Relaxed structures: YScSb2

Films of YScSb2 were cut with (10-10) or (11-20) faces. Each has the bulk's composition, and bare surfaces. The in-plane lattice was held at the bulk's, and all atoms relaxed.

The (10-10) surface of YScSb2 (P-3m1), 14.5 Å film, relaxed in r2SCAN:
16
Lattice="4.2554 0 0 0 7.2266 0 0 0 26.3082" pbc="T T F"
Sb 0 1.969 6.521
Y 2.128 0.133 7.654
Sc 2.128 3.505 7.777
Sb 0 5.352 8.745
Sb 2.128 1.901 10.186
Sc 0 3.622 11.311
Y 0 7.213 11.319
Sb 2.128 5.305 12.53
Sb 0 1.922 13.778
Y 2.128 0.013 14.989
Sc 2.128 3.605 14.997
Sb 0 5.325 16.122
Sb 2.128 1.875 17.564
Sc 0 3.722 18.531
Y 0 7.093 18.654
Sb 2.128 5.257 19.788

The (10-10) surface of YScSb2 (P-3m1), 14.5 Å film, relaxed in PBEsol:
16
Lattice="4.191 0 0 0 7.1527 0 0 0 26.3082" pbc="T T F"
Sb 0 1.937 6.618
Y 2.096 0.114 7.741
Sc 2.096 3.476 7.839
Sb 0 5.286 8.822
Sb 2.096 1.883 10.224
Sc 0 3.584 11.336
Y 0 7.139 11.35
Sb 2.096 5.246 12.542
Sb 0 1.907 13.766
Y 2.096 0.013 14.958
Sc 2.096 3.568 14.972
Sb 0 5.269 16.085
Sb 2.096 1.866 17.486
Sc 0 3.676 18.469
Y 0 7.039 18.567
Sb 2.096 5.215 19.69

The (11-20) surface of YScSb2 (P-3m1), 12.6 Å film, relaxed in r2SCAN:
24
Lattice="7.2266 0 0 0 7.3706 0 0 0 23.4775" pbc="T T F"
Sb 5.295 1.429 6.349
Sb 1.932 5.942 6.349
Y 0 3.685 6.68
Sc 3.613 3.685 6.861
Y 0 0 8.34
Sc 3.613 0 8.349
Sb 1.875 2.393 8.657
Sb 5.352 4.978 8.657
Sb 5.307 1.224 10.607
Sb 1.92 6.146 10.607
Y 0 3.685 10.806
Sc 3.613 3.685 10.797
Y 0 0 12.672
Sc 3.613 0 12.681
Sb 1.92 2.461 12.87
Sb 5.307 4.909 12.87
Sb 5.352 1.293 14.821
Sb 1.875 6.078 14.821
Y 0 3.685 15.137
Sc 3.613 3.685 15.129
Sc 3.613 0 16.617
Y 0 0 16.798
Sb 1.932 2.257 17.128
Sb 5.295 5.114 17.128

The (11-20) surface of YScSb2 (P-3m1), 12.6 Å film, relaxed in PBEsol:
24
Lattice="7.1527 0 0 0 7.2591 0 0 0 23.4775" pbc="T T F"
Sb 5.242 1.382 6.441
Sb 1.91 5.877 6.441
Y 0 3.63 6.735
Sc 3.576 3.63 6.882
Y 0 0 8.413
Sc 3.576 0 8.416
Sb 1.863 2.368 8.7
Sb 5.29 4.891 8.7
Sb 5.249 1.204 10.623
Sb 1.904 6.055 10.623
Y 0 3.63 10.812
Sc 3.576 3.63 10.797
Y 0 0 12.665
Sc 3.576 0 12.681
Sb 1.904 2.426 12.855
Sb 5.249 4.833 12.855
Sb 5.29 1.261 14.777
Sb 1.863 5.998 14.777
Y 0 3.63 15.064
Sc 3.576 3.63 15.062
Sc 3.576 0 16.596
Y 0 0 16.743
Sb 1.91 2.248 17.036
Sb 5.242 5.011 17.036
